Relaxed structures: In3Ga3P2As4

In In3Ga3P2As4, every In atom was replaced by Al or Sb. Each began in the structure of In3Ga3P2As4, and the atoms and the lattice relaxed within its symmetry.

In3Ga3P2As4 (P3m1), relaxed in PBEsol (VASP):
{"group": "P3m1", "cell": {"a": 4.092, "c": 20.27}, "sites": [["As", "1a", 0, 0, 0.2914], ["As", "1a", 0, 0, 0.6312], ["As", "1c", "2/3", "1/3", 0.1307], ["As", "1c", "2/3", "1/3", 0.4513], ["Ga", "1a", 0, 0, 0.1696], ["Ga", "1c", "2/3", "1/3", 0.3303], ["Ga", "1c", "2/3", "1/3", 0.6703], ["In", "1a", 0, 0, 0.5014], ["In", "1a", 0, 0, 0.831], ["In", "1c", "2/3", "1/3", 0.0004], ["P", "1a", 0, 0, 0.9564], ["P", "1c", "2/3", "1/3", 0.787]]}

Al3Ga3P2As4 (P3m1), relaxed in PBEsol (VASP):
{"group": "P3m1", "cell": {"a": 3.949, "c": 19.494}, "sites": [["Al", "1a", 0, 0, 0.5029], ["Al", "1a", 0, 0, 0.8334], ["Al", "1c", "2/3", "1/3", 0.9937], ["As", "1a", 0, 0, 0.2901], ["As", "1a", 0, 0, 0.6294], ["As", "1c", "2/3", "1/3", 0.1204], ["As", "1c", "2/3", "1/3", 0.4594], ["Ga", "1a", 0, 0, 0.1641], ["Ga", "1c", "2/3", "1/3", 0.3334], ["Ga", "1c", "2/3", "1/3", 0.6736], ["P", "1a", 0, 0, 0.9556], ["P", "1c", "2/3", "1/3", 0.7951]]}

Al3Ga3P2As4 (P3m1), relaxed in r2SCAN (VASP):
{"group": "P3m1", "cell": {"a": 3.951, "c": 19.515}, "sites": [["Al", "1a", 0, 0, 0.5027], ["Al", "1a", 0, 0, 0.8335], ["Al", "1c", "2/3", "1/3", 0.994], ["As", "1a", 0, 0, 0.2902], ["As", "1a", 0, 0, 0.629], ["As", "1c", "2/3", "1/3", 0.1204], ["As", "1c", "2/3", "1/3", 0.4597], ["Ga", "1a", 0, 0, 0.1642], ["Ga", "1c", "2/3", "1/3", 0.3336], ["Ga", "1c", "2/3", "1/3", 0.6733], ["P", "1a", 0, 0, 0.9556], ["P", "1c", "2/3", "1/3", 0.795]]}

Sb3Ga3P2As4 (P3m1), unstable to distortion according to a learned potential, relaxed in r2SCAN (VASP) (doubtful: it relaxed to a cell whose proportions differ from the given one's by over 8%):
{"group": "P3m1", "cell": {"a": 3.9, "c": 25.807}, "sites": [["As", "1a", 0, 0, 0.3002], ["As", "1a", 0, 0, 0.6306], ["As", "1c", "2/3", "1/3", 0.1648], ["As", "1c", "2/3", "1/3", 0.4306], ["Ga", "1a", 0, 0, 0.1997], ["Ga", "1c", "2/3", "1/3", 0.3309], ["Ga", "1c", "2/3", "1/3", 0.6609], ["P", "1a", 0, 0, 0.9619], ["P", "1c", "2/3", "1/3", 0.7581], ["Sb", "1a", 0, 0, 0.4876], ["Sb", "1a", 0, 0, 0.8108], ["Sb", "1c", "2/3", "1/3", 0.015]]}
